Relaxed structures from a DFT study of As on O's site in BeO (P63mc)

They can include metastable forms and reference structures, such as a clean host or a free molecule. Learned potentials proposed many of the starting structures, and made any amorphous part.

A periodic cell (AsBe52O51, charge -1), relaxed in r2SCAN:
104
Lattice="6.7271 6.991 0 -2.6908 9.3213 0 4.0363 2.3303 8.741" pbc="T T T"
Be -1.338 8.557 0.005
Be -0.002 10.853 0.006
Be 2.709 10.872 0.011
Be 5.4 10.885 0.005
Be 1.332 13.194 0.005
Be 4.032 13.223 0.011
O 2.688 6.233 1.648
As 6.727 8.545 1.647
O 4.016 3.846 1.652
O 1.398 4.002 1.651
O 5.284 6.115 1.651
O 0.017 6.211 1.651
O -1.27 8.442 1.656
O 1.335 8.532 1.65
O 3.912 8.535 1.651
O 0.136 10.838 1.655
O 2.735 10.878 1.653
O 5.344 11.011 1.654
O 4.014 13.242 1.653
Be 2.66 3.07 2.18
Be 3.989 5.375 2.182
Be 1.372 5.484 2.186
Be 0.027 7.724 2.192
Be 2.642 7.77 2.188
Be 1.425 10.088 2.184
Be 4.083 10.092 2.183
Be 2.691 12.43 2.176
Be 5.352 12.502 2.187
Be 4.021 14.802 2.18
Be 5.127 7.624 2.29
Be -1.092 9.947 2.297
Be 6.728 10.396 2.294
O 2.68 3.09 3.842
O 4.013 5.413 3.842
O 1.351 5.46 3.842
O 2.67 7.771 3.847
O 1.381 10.086 3.839
O 4.057 10.098 3.843
O 2.693 12.427 3.832
O 5.375 12.463 3.844
O 4.032 14.774 3.838
O 0.013 7.75 3.855
O 5.282 7.715 3.932
O 8.169 7.703 3.936
O 6.724 10.214 3.933
Be 6.727 8.546 4.232
Be 1.354 3.913 4.394
Be 4.026 3.868 4.356
Be 2.683 6.225 4.369
Be 5.369 6.194 4.392
Be 1.342 8.542 4.386
Be 4.011 8.549 4.407
Be 0.033 10.858 4.394
Be 2.709 10.865 4.357
Be 5.37 10.908 4.407
Be 4.036 13.225 4.358
Be 6.732 13.205 4.386
Be 5.393 15.508 4.412
O 4.038 3.881 6
O 2.68 6.234 6.002
O 5.398 6.208 6.016
O 1.339 8.548 6.035
O 6.73 8.549 5.995
O 9.432 8.532 6.018
O 4.023 8.554 6.043
O 2.695 10.858 5.994
O 5.365 10.888 6.043
O 8.074 10.896 6.017
O 4.053 13.213 5.995
O 6.734 13.205 6.035
O 5.381 15.512 6.051
Be 2.664 3.089 6.504
Be 4.036 5.474 6.498
Be 5.394 7.776 6.536
Be 8.062 7.766 6.539
Be 6.725 10.093 6.536
Be 2.726 12.408 6.49
Be 2.686 7.777 6.569
Be 1.348 10.104 6.564
Be 4.033 10.101 6.569
Be 5.386 12.433 6.567
Be 8.082 12.432 6.567
Be 4.032 14.748 6.569
Be 6.728 14.756 6.576
O 4.033 5.513 8.082
O 9.354 10.06 8.087
O 2.758 12.388 8.077
O 6.716 5.421 8.216
O 2.684 7.79 8.207
O 5.385 7.778 8.189
O 8.055 7.75 8.195
O 4.043 10.093 8.203
O 6.718 10.094 8.19
O 5.405 12.426 8.206
O 8.089 12.429 8.214
O 6.729 14.758 8.218
O 8.07 17.103 8.213
Be 4.038 3.883 8.422
Be 5.367 6.216 8.739
Be 4.042 8.547 8.735
Be 6.723 8.546 8.728
Be 9.397 8.553 8.739
Be 5.386 10.87 8.734
Be 8.078 10.862 8.739

A periodic cell (AsBe52O51, charge +1, atomic moments summing to 1.4 μB), relaxed in r2SCAN:
104
Lattice="6.7271 6.991 0 -2.6908 9.3213 0 4.0363 2.3303 8.741" pbc="T T T"
Be 2.702 10.878 0.007
Be 1.343 13.193 0.003
Be 4.029 13.216 0.007
As 6.756 8.56 1.59
O 1.361 3.933 1.659
O 4.02 3.861 1.659
O 0.019 6.191 1.654
O 2.696 6.221 1.659
O 5.326 6.177 1.662
O -1.273 8.425 1.655
O 1.336 8.535 1.653
O 3.957 8.54 1.655
O 0.08 10.845 1.659
O 2.708 10.881 1.658
O 5.317 11.005 1.654
O 4.004 13.239 1.658
Be 2.689 3.085 2.196
Be 3.996 5.375 2.192
Be 1.369 5.469 2.192
Be 0.039 7.701 2.197
Be 2.628 7.77 2.192
Be 1.409 10.088 2.19
Be 4.04 10.122 2.194
Be 2.687 12.43 2.188
Be 5.341 12.509 2.19
Be 4.036 14.766 2.193
Be 5.021 7.587 2.331
Be -1.065 9.873 2.281
Be 6.656 10.455 2.296
O 1.351 5.443 3.838
O 2.688 7.77 3.84
O 1.361 10.089 3.837
O 4.047 10.1 3.841
O 5.38 12.448 3.842
O 4.038 14.768 3.838
O 2.69 3.099 3.855
O 4.031 5.424 3.854
O 5.342 7.749 3.875
O 8.119 7.731 3.884
O 0.012 7.755 3.851
O 6.72 10.154 3.885
O 2.688 12.431 3.853
Be 1.355 3.904 4.39
Be 4.036 3.874 4.369
Be 2.682 6.223 4.372
Be 5.393 6.192 4.394
Be 1.344 8.542 4.388
Be 6.737 8.55 4.371
Be 4.012 8.564 4.409
Be 0.026 10.863 4.389
Be 2.697 10.865 4.364
Be 5.36 10.901 4.409
Be 4.044 13.216 4.366
Be 6.733 13.204 4.389
Be 5.391 15.504 4.41
O 2.684 6.233 6.007
O 5.399 6.22 6.014
O 1.343 8.549 6.031
O 4.036 8.546 6.033
O 6.734 8.549 6.016
O 9.421 8.531 6.019
O 2.699 10.856 6.002
O 5.375 10.883 6.037
O 8.067 10.885 6.019
O 4.058 13.21 6.004
O 6.738 13.204 6.033
O 5.384 15.522 6.042
O 4.039 3.884 6.09
Be 2.628 3.068 6.497
Be 4.037 5.521 6.491
Be 2.771 12.383 6.484
Be 2.684 7.784 6.566
Be 5.391 7.778 6.557
Be 8.069 7.753 6.559
Be 1.35 10.094 6.561
Be 4.043 10.091 6.566
Be 6.719 10.101 6.556
Be 5.4 12.432 6.565
Be 8.077 12.437 6.563
Be 4.044 14.752 6.566
Be 6.733 14.756 6.572
Be 4.053 3.884 8.09
O 4.039 5.496 8.125
O 9.382 10.076 8.141
O 2.751 12.393 8.115
O 6.722 5.423 8.217
O 2.686 7.788 8.206
O 5.391 7.772 8.203
O 8.066 7.756 8.209
O 4.047 10.088 8.203
O 6.726 10.095 8.203
O 5.404 12.425 8.209
O 8.087 12.429 8.215
O 6.73 14.758 8.218
O 8.071 17.103 8.214
Be 5.392 6.229 8.73
Be 4.042 8.543 8.738
Be 6.729 8.546 8.737
Be 9.404 8.53 8.731
Be 2.709 10.849 8.738
Be 5.383 10.869 8.735
Be 8.056 10.879 8.73
Be 4.065 13.191 8.734
Be 9.408 13.237 8.74

A periodic cell (AsBe52O51, charge +3, atomic moments summing to 1.4 μB), relaxed in r2SCAN:
104
Lattice="6.7271 6.991 0 -2.6908 9.3213 0 4.0363 2.3303 8.741" pbc="T T T"
Be 2.701 6.223 0.008
Be 2.696 10.891 0.007
Be 1.352 13.198 0.005
Be 4.035 13.206 0.007
Be 5.389 6.137 0.054
Be 3.974 8.597 0.052
As 6.543 8.442 1.298
O 4.008 3.85 1.673
O 1.343 3.899 1.661
O 0.003 6.198 1.655
O 2.689 6.218 1.671
O 5.319 6.151 1.709
O -1.324 8.49 1.651
O 1.319 8.542 1.656
O 3.952 8.539 1.702
O 0.014 10.854 1.661
O 2.701 10.877 1.663
O 5.353 10.93 1.651
O 4.015 13.221 1.663
Be 2.68 3.086 2.198
Be 3.971 5.354 2.208
Be 1.36 5.48 2.19
Be 0.024 7.705 2.199
Be 2.593 7.765 2.216
Be 1.404 10.09 2.188
Be 4.018 10.121 2.228
Be 2.688 12.422 2.189
Be 5.344 12.495 2.194
Be 4.027 14.735 2.226
Be -1.005 9.866 2.311
Be 6.7 10.509 2.31
Be 4.938 7.522 2.427
O 1.338 5.438 3.833
O -0.004 7.764 3.844
O 2.677 7.767 3.85
O 8.077 7.753 3.825
O 1.344 10.09 3.833
O 6.72 10.108 3.823
O 5.384 12.428 3.837
O 2.694 3.104 3.897
O 4.027 5.425 3.868
O 5.339 7.747 3.895
O 4.037 10.098 3.854
O 2.69 12.429 3.859
O 4.039 14.757 3.852
Be 4.067 3.889 4.308
Be 1.327 3.916 4.362
Be 2.666 6.227 4.376
Be 5.402 6.185 4.411
Be 1.334 8.54 4.394
Be 6.716 8.54 4.377
Be 3.998 8.567 4.432
Be 0.019 10.84 4.363
Be 2.691 10.859 4.366
Be 5.35 10.89 4.408
Be 4.056 13.205 4.367
Be 6.722 13.209 4.39
Be 5.38 15.499 4.412
O 2.673 6.244 6.01
O 5.407 6.228 6.021
O 4.038 8.544 6.045
O 9.422 8.544 6.022
O 1.34 8.56 6.034
O 6.742 8.556 6.012
O 2.705 10.848 6.007
O 5.394 10.875 6.034
O 8.074 10.886 6.02
O 4.074 13.209 6.005
O 6.741 13.21 6.033
O 5.388 15.542 6.038
Be 2.648 3.084 6.139
O 4.036 3.883 6.134
Be 4.033 5.611 6.47
Be 2.846 12.342 6.461
Be 2.677 7.802 6.569
Be 5.4 7.792 6.564
Be 8.066 7.762 6.57
Be 1.358 10.089 6.569
Be 4.06 10.081 6.568
Be 6.725 10.096 6.568
Be 5.419 12.431 6.566
Be 8.071 12.453 6.569
Be 4.059 14.761 6.566
Be 6.734 14.764 6.573
Be 4.128 3.934 7.77
O 4.053 5.494 8.119
O 2.75 12.414 8.116
O 6.733 5.437 8.216
O 2.69 7.785 8.211
O 5.404 7.778 8.211
O 8.092 7.789 8.221
O 4.053 10.094 8.207
O 6.764 10.104 8.216
O 5.402 12.43 8.216
O 8.09 12.429 8.222
O 6.731 14.766 8.222
O 8.075 17.108 8.223
O 9.583 10.194 8.511
Be 5.411 6.238 8.721
Be 4.048 8.544 8.735
Be 2.719 10.843 8.719
Be 5.385 10.877 8.737
Be 4.073 13.211 8.722
Be 9.404 13.248 8.721

A periodic cell (AsBe52O51, atomic moments summing to 0.7 μB), relaxed in r2SCAN:
104
Lattice="6.7271 6.991 0 -2.6908 9.3213 0 4.0363 2.3303 8.741" pbc="T T T"
Be 2.7 10.873 0.006
Be 4.027 13.22 0.004
O 1.339 8.531 1.649
As 6.745 8.562 1.573
O 1.351 3.934 1.655
O 4.015 3.859 1.651
O 0.014 6.196 1.65
O 2.689 6.218 1.655
O 5.325 6.179 1.659
O -1.276 8.428 1.652
O 3.963 8.536 1.655
O 0.067 10.837 1.657
O 2.706 10.874 1.654
O 5.321 11.002 1.65
O 4.006 13.237 1.652
Be 2.672 3.078 2.186
Be 4 5.385 2.181
Be 1.361 5.46 2.183
Be 0.033 7.708 2.192
Be 2.642 7.768 2.185
Be 1.397 10.086 2.182
Be 4.051 10.112 2.188
Be 2.684 12.428 2.179
Be 5.343 12.501 2.186
Be 4.032 14.775 2.185
Be -1.108 9.879 2.318
Be 6.648 10.413 2.32
Be 5.08 7.616 2.353
O 2.677 3.091 3.84
O 1.35 5.448 3.831
O 4.023 5.424 3.835
O 2.681 7.769 3.835
O 1.367 10.085 3.831
O 4.048 10.096 3.84
O 2.688 12.427 3.832
O 5.376 12.454 3.841
O 4.034 14.771 3.834
O 0.015 7.749 3.85
O 5.31 7.733 3.918
O 8.146 7.709 3.928
O 6.716 10.185 3.925
Be 6.735 8.546 4.319
Be 1.352 3.908 4.394
Be 4.027 3.872 4.354
Be 2.68 6.222 4.367
Be 5.381 6.189 4.396
Be 1.344 8.541 4.384
Be 4.007 8.557 4.415
Be 0.03 10.858 4.393
Be 2.699 10.865 4.356
Be 5.358 10.906 4.413
Be 4.037 13.219 4.358
Be 6.732 13.201 4.386
Be 5.393 15.499 4.417
O 4.035 3.882 6.004
O 2.681 6.233 5.996
O 5.399 6.212 6.009
O 1.337 8.549 6.03
O 4.027 8.548 6.04
O 6.731 8.548 6.008
O 9.427 8.532 6.016
O 2.694 10.854 5.989
O 5.368 10.884 6.041
O 8.072 10.89 6.016
O 4.053 13.212 5.99
O 6.735 13.201 6.032
O 5.382 15.515 6.048
Be 2.661 3.086 6.5
Be 4.035 5.482 6.488
Be 5.391 7.772 6.547
Be 8.068 7.76 6.548
Be 6.725 10.097 6.546
Be 2.732 12.402 6.476
Be 2.681 7.777 6.563
Be 1.349 10.101 6.558
Be 4.033 10.097 6.565
Be 5.387 12.433 6.561
Be 8.081 12.432 6.559
Be 4.034 14.747 6.563
Be 6.729 14.753 6.571
O 4.033 5.516 8.078
O 9.365 10.066 8.102
O 2.765 12.386 8.068
O 6.712 5.419 8.211
O 2.68 7.79 8.203
O 5.388 7.776 8.198
O 8.062 7.752 8.203
O 4.046 10.089 8.2
O 6.724 10.092 8.197
O 5.402 12.424 8.204
O 8.083 12.428 8.211
O 6.727 14.756 8.215
O 8.071 17.102 8.21
Be 4.055 3.891 8.345
Be 5.368 6.219 8.72
Be 4.039 8.544 8.733
Be 6.726 8.542 8.732
Be 9.403 8.549 8.723
Be 2.705 10.874 8.729
Be 5.385 10.868 8.731
Be 8.073 10.867 8.722
Be 4.041 13.18 8.728
Be 9.422 13.224 8.729
Be 5.368 15.521 8.739

A periodic cell (AsBe52O51, charge +2, atomic moments summing to 2.2 μB), relaxed in r2SCAN:
104
Lattice="6.7271 6.991 0 -2.6908 9.3213 0 4.0363 2.3303 8.741" pbc="T T T"
Be 2.702 10.879 0.002
Be 1.344 13.194 0.001
Be 4.028 13.21 0.002
As 6.734 8.543 1.47
O 1.367 3.93 1.664
O 4.027 3.859 1.663
O 0.007 6.202 1.655
O 2.701 6.227 1.662
O 5.338 6.174 1.664
O -1.313 8.505 1.659
O 1.33 8.544 1.655
O 3.986 8.538 1.657
O 0.055 10.856 1.665
O 2.719 10.877 1.659
O 5.373 10.931 1.657
O 4.02 13.224 1.659
Be 2.704 3.099 2.208
Be 3.995 5.37 2.195
Be 1.376 5.494 2.192
Be 0.031 7.712 2.198
Be 2.627 7.773 2.195
Be 1.424 10.092 2.192
Be 4.04 10.111 2.206
Be 2.692 12.427 2.193
Be 5.348 12.496 2.193
Be 4.029 14.751 2.204
Be 5.006 7.556 2.352
Be -0.973 9.877 2.357
Be 6.728 10.531 2.355
O 1.348 5.442 3.833
O 0.003 7.763 3.843
O 2.689 7.77 3.837
O 1.353 10.093 3.834
O 4.045 10.097 3.843
O 5.383 12.433 3.837
O 4.037 14.762 3.841
O 2.694 3.105 3.865
O 4.032 5.424 3.857
O 5.348 7.749 3.871
O 8.104 7.745 3.875
O 6.728 10.136 3.872
O 2.686 12.43 3.858
Be 1.363 3.909 4.403
Be 4.041 3.878 4.371
Be 2.68 6.226 4.374
Be 5.394 6.188 4.401
Be 1.344 8.543 4.388
Be 6.727 8.546 4.385
Be 4.009 8.563 4.415
Be 0.03 10.873 4.402
Be 2.696 10.864 4.367
Be 5.353 10.894 4.416
Be 4.045 13.208 4.368
Be 6.729 13.205 4.388
Be 5.382 15.497 4.417
O 2.679 6.234 6.008
O 5.4 6.222 6.018
O 1.339 8.548 6.028
O 4.034 8.543 6.037
O 6.731 8.548 6.016
O 9.415 8.525 6.019
O 2.695 10.853 6.007
O 5.372 10.879 6.037
O 8.06 10.884 6.02
O 4.059 13.208 6.007
O 6.734 13.207 6.029
O 5.381 15.522 6.038
O 4.037 3.883 6.124
Be 4.034 5.546 6.482
Be 9.328 10.043 6.489
Be 2.788 12.371 6.476
Be 8.063 7.747 6.563
Be 2.678 7.787 6.564
Be 5.389 7.782 6.561
Be 1.347 10.088 6.562
Be 4.041 10.087 6.568
Be 6.711 10.099 6.56
Be 5.403 12.431 6.566
Be 8.069 12.44 6.561
Be 4.046 14.753 6.567
Be 6.73 14.756 6.573
Be 4.04 3.883 7.936
O 4.038 5.489 8.131
O 9.375 10.073 8.136
O 2.738 12.4 8.13
O 6.719 5.424 8.219
O 2.685 7.78 8.211
O 5.387 7.772 8.208
O 8.063 7.755 8.211
O 4.037 10.092 8.21
O 6.721 10.096 8.207
O 5.397 12.427 8.214
O 8.087 12.427 8.214
O 6.728 14.757 8.22
O 8.069 17.099 8.217
Be 5.398 6.235 8.722
Be 4.038 8.544 8.733
Be 6.727 8.546 8.736
Be 9.399 8.52 8.723
Be 2.701 10.851 8.722
Be 5.379 10.872 8.733
Be 8.046 10.878 8.72
Be 4.066 13.2 8.724
Be 9.407 13.233 8.722

A periodic cell (AsBe52O51, charge +5), relaxed in r2SCAN:
104
Lattice="6.7271 6.991 0 -2.6908 9.3213 0 4.0363 2.3303 8.741" pbc="T T T"
O 1.369 3.864 1.648
O 2.73 6.207 1.642
O -1.345 8.525 1.65
O 1.336 8.521 1.65
O 4.054 8.537 1.648
As 6.726 9.682 1.643
O -0.024 10.861 1.65
O 5.364 10.864 1.647
O 4.007 13.212 1.631
O 4.033 3.856 1.663
O 0.002 6.154 1.657
O 5.376 6.201 1.662
O 2.691 10.857 1.651
Be 1.423 5.523 2.062
Be 5.301 12.53 2.07
Be 2.782 3.049 2.219
Be 4.04 5.374 2.18
Be 0.016 7.735 2.177
Be 2.65 7.766 2.174
Be 1.38 10.068 2.177
Be 3.945 10.057 2.22
Be 2.69 12.405 2.177
Be 4.03 14.761 2.186
Be 5.083 7.571 2.3
Be -1.053 9.892 2.302
Be 6.718 11.61 3.36
O 1.281 5.368 3.793
O 2.677 7.732 3.817
O -0.008 7.773 3.826
O 5.381 7.756 3.821
O 8.061 7.765 3.818
O 1.338 10.072 3.819
O 4.004 10.051 3.837
O 6.727 10.141 3.837
O 2.708 12.4 3.844
O 5.442 12.363 3.796
O 4.047 14.73 3.829
O 2.732 3.066 3.857
O 4.03 5.4 3.893
Be 4.075 3.823 4.343
Be 2.682 6.224 4.344
Be 5.429 6.192 4.361
Be 1.345 8.545 4.381
Be 3.997 8.513 4.403
Be 6.725 8.488 4.399
Be 0.027 10.824 4.401
Be 2.659 10.838 4.381
Be 4.007 13.205 4.374
Be 5.369 15.516 4.397
Be 1.485 3.776 4.484
Be 5.217 10.773 4.504
Be 6.71 13.353 4.49
O 2.667 6.191 5.994
O 5.392 6.197 6.014
O 1.341 8.526 6.015
O 4.03 8.513 6.019
O 6.723 8.528 6.003
O 9.408 8.509 6.013
O 2.69 10.837 6.01
O 5.36 10.845 6.05
O 8.067 10.846 6.032
O 4.065 13.177 5.988
O 6.727 13.194 6.037
O 5.38 15.516 6.013
Be 4.033 5.455 6.138
O 4.04 3.869 6.156
Be 2.674 7.772 6.536
Be 5.38 7.768 6.539
Be 9.333 10.003 6.548
Be 2.799 12.344 6.511
Be 4.068 14.725 6.54
Be 8.068 7.731 6.563
Be 1.342 10.071 6.559
Be 4.012 10.055 6.588
Be 6.704 10.065 6.577
Be 5.389 12.407 6.583
Be 8.052 12.404 6.561
Be 6.727 14.765 6.581
Be 4.047 3.816 7.976
O 6.738 5.408 8.188
O 2.685 7.749 8.194
O 8.077 7.746 8.208
O 5.388 7.751 8.197
O 4.027 10.066 8.219
O 6.73 10.081 8.208
O 9.409 10.07 8.19
O 2.715 12.397 8.173
O 5.379 12.406 8.212
O 8.065 12.405 8.193
O 6.724 14.741 8.21
O 8.069 17.08 8.205
O 4.037 5.364 8.488
Be 5.481 6.241 8.601
Be 9.321 13.239 8.614
Be 4.033 8.528 8.684
Be 6.76 8.542 8.699
Be 9.423 8.517 8.726
Be 2.683 10.848 8.723
Be 5.375 10.852 8.728
Be 8.063 10.853 8.713
Be 4.047 13.177 8.712
Be 6.706 13.193 8.73
Be 5.398 15.518 8.726
Be 8.042 15.543 8.701

A periodic cell (AsBe52O51, charge +4, atomic moments summing to 0.7 μB), relaxed in r2SCAN:
104
Lattice="6.7271 6.991 0 -2.6908 9.3213 0 4.0363 2.3303 8.741" pbc="T T T"
Be 1.414 3.896 0.046
Be 0.007 6.202 0.01
Be 2.7 6.21 0.012
Be 5.399 6.151 0.043
Be 1.339 8.538 -0.001
Be 3.953 8.579 0.039
Be 2.687 10.887 0.015
Be 5.31 10.927 0.042
Be 1.36 13.201 0.012
Be 4.033 13.206 0.008
As 6.547 8.65 1.077
O -1.341 8.539 1.644
O 1.327 3.88 1.717
O 4.013 3.874 1.7
O -0.002 6.208 1.669
O 2.695 6.218 1.687
O 5.351 6.231 1.717
O 1.318 8.546 1.657
O 3.963 8.548 1.696
O 0.011 10.87 1.659
O 2.699 10.883 1.668
O 5.346 10.94 1.697
O 4.014 13.243 1.663
Be 2.685 3.085 2.218
Be 3.988 5.383 2.204
Be 1.358 5.505 2.204
Be 0.014 7.734 2.202
Be 2.59 7.778 2.212
Be 1.398 10.091 2.187
Be 4.006 10.125 2.247
Be 2.701 12.425 2.184
Be 5.333 12.528 2.212
Be 4.04 14.768 2.217
Be -1.039 9.912 2.3
Be 4.926 7.562 2.424
Be 6.681 10.61 2.428
O 1.332 5.446 3.839
O -0.002 7.771 3.848
O 2.683 7.773 3.847
O 8.069 7.763 3.821
O 1.343 10.088 3.831
O 5.388 12.431 3.847
O 4.055 14.764 3.845
O 2.691 3.102 3.923
O 4.039 5.433 3.936
O 5.362 7.769 3.872
O 4.037 10.093 3.865
O 6.714 10.125 3.876
O 2.705 12.42 3.85
Be 4.08 3.848 4.238
Be 1.314 3.932 4.388
Be 5.47 6.224 4.382
Be 2.62 6.258 4.356
Be 1.334 8.544 4.4
Be 4.003 8.571 4.442
Be 6.726 8.553 4.39
Be 0.016 10.811 4.361
Be 2.691 10.846 4.364
Be 5.334 10.893 4.441
Be 4.065 13.212 4.365
Be 6.713 13.222 4.404
Be 5.392 15.509 4.415
Be 2.627 3.061 6.048
Be 4.037 5.512 5.98
O 2.68 6.22 6.016
O 5.407 6.206 6.023
O 1.351 8.543 6.041
O 6.735 8.539 6.028
O 9.423 8.525 6.016
O 2.708 10.829 6
O 8.067 10.882 6.029
O 4.088 13.209 6
O 6.749 13.205 6.042
O 5.39 15.538 6.045
O 4.033 3.882 6.081
O 4.044 8.522 6.052
O 5.384 10.871 6.053
Be 2.907 12.302 6.444
Be 2.689 7.779 6.581
Be 5.391 7.767 6.583
Be 8.067 7.755 6.581
Be 1.359 10.074 6.568
Be 4.06 10.06 6.578
Be 6.714 10.082 6.577
Be 5.431 12.426 6.574
Be 8.069 12.441 6.584
Be 4.071 14.751 6.574
Be 6.737 14.759 6.58
Be 4.119 3.853 7.635
O 2.753 12.397 8.075
O 6.732 5.431 8.23
O 2.7 7.749 8.224
O 5.388 7.732 8.235
O 8.095 7.785 8.238
O 4.047 10.075 8.214
O 6.748 10.086 8.221
O 5.401 12.423 8.219
O 8.09 12.418 8.236
O 6.731 14.761 8.233
O 8.077 17.098 8.221
O 4.051 5.271 8.469
O 9.571 10.172 8.458
Be 2.715 10.835 8.716
Be 4.083 13.202 8.719

A periodic cell (AsBe52O51, charge +5), relaxed in r2SCAN:
104
Lattice="6.7271 6.991 0 -2.6908 9.3213 0 4.0363 2.3303 8.741" pbc="T T T"
Be 5.332 6.088 0.024
Be -0.026 6.202 0.013
Be 2.663 6.211 0.016
Be -1.352 8.426 0.02
Be 1.309 8.509 0.018
Be 3.888 8.564 0.024
Be 2.673 10.87 0.026
Be 5.257 10.949 0.03
Be 1.353 13.192 0.015
Be 4.003 13.19 0.018
Be 1.375 3.962 0.054
Be 0.129 10.858 0.144
As -0.115 1.548 0.43
O 3.999 3.849 1.674
O 1.323 3.857 1.669
O -0.026 6.193 1.667
O 2.668 6.201 1.67
O 5.351 6.205 1.665
O -1.374 8.546 1.667
O 1.312 8.525 1.667
O 4.015 8.522 1.66
O -0.006 10.86 1.712
O 2.69 10.862 1.692
O 5.375 10.858 1.66
O 3.997 13.202 1.693
Be 2.668 3.092 2.248
Be 3.972 5.388 2.188
Be 1.337 5.48 2.217
Be 0.007 7.705 2.215
Be 2.61 7.749 2.213
Be 1.392 10.055 2.218
Be 4.031 10.076 2.217
Be 2.67 12.403 2.168
Be 5.342 12.467 2.204
Be 4.011 14.754 2.217
Be 5.02 7.563 2.358
Be -1.028 9.886 2.37
Be 6.707 10.469 2.365
O 4.012 5.441 3.848
O -0.026 7.745 3.848
O 5.364 7.74 3.846
O 2.668 7.757 3.846
O 4.042 10.05 3.835
O 1.306 10.052 3.836
O 2.675 3.108 3.88
O 1.316 5.423 3.85
O 8.065 7.762 3.853
O 6.71 10.096 3.853
O 5.356 12.413 3.853
O 4.025 14.761 3.862
O 2.67 12.401 3.976
Be 3.96 3.932 4.276
Be 2.674 10.664 4.308
Be 4.091 13.245 4.292
Be 1.332 3.892 4.426
Be 2.633 6.228 4.368
Be 5.374 6.193 4.386
Be 1.31 8.503 4.404
Be 4.007 8.521 4.421
Be 6.71 8.537 4.384
Be 0.002 10.873 4.417
Be 5.341 10.862 4.422
Be 6.706 13.19 4.404
Be 5.39 15.519 4.396
Be 2.674 12.258 5.622
O 2.636 6.221 6.026
O 1.316 8.53 6.046
O 4.022 8.519 6.044
O 6.713 8.534 6.024
O 2.671 10.78 5.96
O 5.356 10.87 6.045
O 5.402 15.558 6.025
O 4.117 3.9 6.093
O 5.362 6.188 6.05
O 9.419 8.563 6.05
O 8.08 10.867 6.057
O 3.943 13.2 6.08
O 6.681 13.188 6.052
Be 3.937 5.53 6.421
Be 2.679 3.096 6.522
Be 4.114 14.897 6.494
Be 2.655 7.785 6.568
Be 5.365 7.796 6.576
Be 8.064 7.791 6.564
Be 1.321 10.069 6.568
Be 4.027 10.071 6.566
Be 6.705 10.083 6.565
Be 5.386 12.388 6.603
Be 8.026 12.422 6.572
Be 6.728 14.739 6.578
Be 5.472 4.189 7.169
O 4.029 5.412 8.22
O 6.623 5.35 8.165
O 8.035 7.734 8.224
O 2.66 7.762 8.227
O 5.36 7.755 8.223
O 4.005 10.085 8.214
O 6.691 10.078 8.217
O 9.372 10.072 8.238
O 5.361 12.407 8.248
O 8.047 12.418 8.239
O 6.693 14.742 8.238
O 8.049 17.081 8.234
O 2.661 12.466 8.344

A periodic cell (AsBe52O51, charge +4, atomic moments summing to 0.7 μB), relaxed in r2SCAN:
104
Lattice="6.7271 6.991 0 -2.6908 9.3213 0 4.0363 2.3303 8.741" pbc="T T T"
O 4.029 3.882 1.649
O 0.002 6.134 1.613
O 4.019 8.55 1.646
O -0.081 10.899 1.622
O 2.714 10.898 1.628
O 4.024 13.201 1.648
O 1.375 3.941 1.65
O 2.692 6.245 1.652
O 5.37 6.203 1.652
O -1.283 8.451 1.668
O 1.294 8.568 1.655
O 5.393 10.859 1.653
As 0.818 1.237 1.929
Be 0.021 7.594 2.009
Be 1.472 10.124 2.066
Be 2.703 3.211 2.207
Be 4.005 5.41 2.18
Be 1.376 5.476 2.18
Be 2.65 7.776 2.182
Be 4.057 10.103 2.187
Be 2.687 12.448 2.179
Be 5.343 12.43 2.172
Be 4.021 14.72 2.188
Be 5.05 7.587 2.282
Be 6.748 10.401 2.292
Be -0.128 9.275 3.089
O 8.049 7.783 3.746
O 1.196 10.064 3.743
O 1.321 5.477 3.828
O 4.019 5.451 3.841
O 2.677 7.787 3.829
O 5.375 7.791 3.808
O -0.043 7.853 3.798
O 4.001 10.113 3.83
O 2.647 12.424 3.847
O 5.358 12.452 3.826
O 3.989 14.747 3.835
O 2.675 3.16 3.85
O 6.703 10.15 3.869
Be 1.327 3.948 4.408
Be 4.03 3.924 4.388
Be 2.673 6.228 4.375
Be 5.353 6.207 4.389
Be 3.999 8.578 4.394
Be 6.613 8.635 4.442
Be 2.705 10.901 4.367
Be 5.33 10.915 4.398
Be 0.015 11.024 4.44
Be 4.002 13.19 4.369
Be 6.703 13.171 4.381
Be 1.401 8.498 4.452
Be 5.243 15.396 4.484
O 2.67 6.238 6.008
O 5.369 6.238 6.006
O 1.329 8.558 6.023
O 4.022 8.553 6.013
O 6.709 8.565 6.011
O 9.386 8.554 6.003
O 2.657 10.866 5.989
O 5.351 10.893 6.023
O 8.041 10.901 6.021
O 4.019 13.213 6.016
O 6.708 13.232 6
O 5.349 15.546 6.025
O 4.016 3.895 6.115
Be 4.017 5.532 6.513
Be 4.023 10.093 6.548
Be 9.322 10.088 6.53
Be 2.721 12.396 6.478
Be 5.378 12.442 6.541
Be 2.679 7.777 6.568
Be 5.366 7.786 6.559
Be 8.038 7.777 6.571
Be 1.325 10.1 6.568
Be 6.696 10.128 6.566
Be 8.058 12.456 6.556
Be 4 14.77 6.565
Be 6.714 14.767 6.571
Be 4.005 3.898 8.069
O 6.713 5.448 8.196
O 4.037 5.456 8.193
O 2.676 7.764 8.201
O 5.382 7.773 8.188
O 8.061 7.778 8.2
O 4.026 10.092 8.197
O 6.711 10.114 8.207
O 9.39 10.097 8.187
O 2.685 12.425 8.205
O 5.375 12.443 8.204
O 8.069 12.437 8.2
O 6.714 14.772 8.197
O 8.062 17.1 8.208
Be 4.049 13.23 8.615
Be 5.385 6.242 8.717
Be 4.028 8.512 8.685
Be 9.405 8.542 8.724
Be 6.718 8.559 8.724
Be 2.688 10.836 8.704
Be 5.367 10.881 8.675
Be 8.054 10.894 8.717
Be 6.742 13.229 8.698
Be 9.406 13.205 8.728
Be 5.377 15.549 8.723
Be 8.06 15.534 8.727
